Relaxed structures: SiO2

One point defect at a time was put into SiO2: O vacancy (site 7 of 8); B interstitial. The perfect cell has 24 atoms. Its lattice was held, and the atoms relaxed.

A neutral O vacancy (site 7 of 8) in SiO2 (P1), 24-atom cell, relaxed in PBEsol (our DFT code):
23
Lattice="2.7031 -3.3903 -6.2684 -3.7609 3.5243 -5.7352 3.3772 6.9552 -0.0792" pbc="T T T"
O 0.602 5.155 -9.63
O -0.047 2.625 -9.506
Si 1.193 3.665 -9.17
O 1.381 3.747 -7.532
O 4.635 2.593 -6.283
Si 5.881 3.641 -6.263
O -0.308 2.556 -5.871
Si 0.957 3.605 -5.945
O 2.846 0.592 -5.758
O 1.988 -1.917 -5.553
Si 3.517 2.003 -5.263
O 1.118 7.576 -5.33
O 0.481 5.009 -5.224
O 2.279 3.064 -5.13
Si -1.483 2.026 -4.863
O -2.668 3.134 -4.776
Si 2.407 -0.603 -4.719
Si 0.628 6.364 -4.294
O 1.1 -0.158 -3.868
O -0.744 1.735 -3.43
O 1.918 6.167 -3.279
Si -0.202 0.247 -2.991
O 0.27 0.277 -1.45

A neutral B interstitial in SiO2 (P1), 24-atom cell, spin-polarized, relaxed in PBEsol (our DFT code):
25
Lattice="2.7031 -3.3903 -6.2684 -3.7609 3.5243 -5.7352 3.3772 6.9552 -0.0792" pbc="T T T"
O 0.494 6.179 -9.403
O -0.213 2.559 -9.267
Si 1.224 3.297 -8.911
B 1.314 5.299 -8.841
O 1.516 2.877 -7.355
Si 5.746 3.842 -6.352
O 4.297 3.113 -6.209
Si 0.843 3.362 -5.962
O 2.214 -1.578 -5.774
O -0.586 2.611 -5.849
O 0.648 4.974 -5.821
O 0.987 7.546 -5.512
O 3.275 0.807 -5.431
Si 3.41 2.383 -5.073
Si -1.745 1.997 -4.897
O 1.931 2.979 -4.812
O -2.96 3.072 -4.82
Si 2.523 -0.435 -4.672
Si 0.871 6.129 -4.697
O 1.175 0.13 -3.974
O 2.223 5.961 -3.786
O -0.375 6.072 -3.666
O -1.014 1.638 -3.473
Si -0.22 0.232 -3.157
O 0.085 0.184 -1.569

A neutral B interstitial in SiO2 (P1), 24-atom cell, spin-polarized, relaxed in r2SCAN (VASP):
25
Lattice="2.7003 -3.3828 -6.2547 -3.7533 3.5214 -5.7238 3.3637 6.9374 -0.0821" pbc="T T T"
O 0.489 6.156 -9.38
O -0.206 2.587 -9.255
Si 1.235 3.287 -8.886
B 1.326 5.29 -8.818
O 1.508 2.871 -7.337
Si 5.73 3.838 -6.344
O 4.285 3.121 -6.181
Si 0.836 3.346 -5.948
O 2.228 -1.572 -5.759
O -0.584 2.595 -5.835
O 0.637 4.951 -5.806
O 0.968 7.526 -5.494
O 3.258 0.82 -5.418
Si 3.403 2.388 -5.055
Si -1.747 1.993 -4.892
O 1.924 2.973 -4.807
O -2.953 3.068 -4.827
Si 2.518 -0.425 -4.668
Si 0.859 6.107 -4.694
O 1.173 0.123 -3.966
O 2.212 5.954 -3.794
O -0.374 6.055 -3.657
O -1.013 1.626 -3.479
Si -0.216 0.231 -3.154
O 0.071 0.185 -1.569
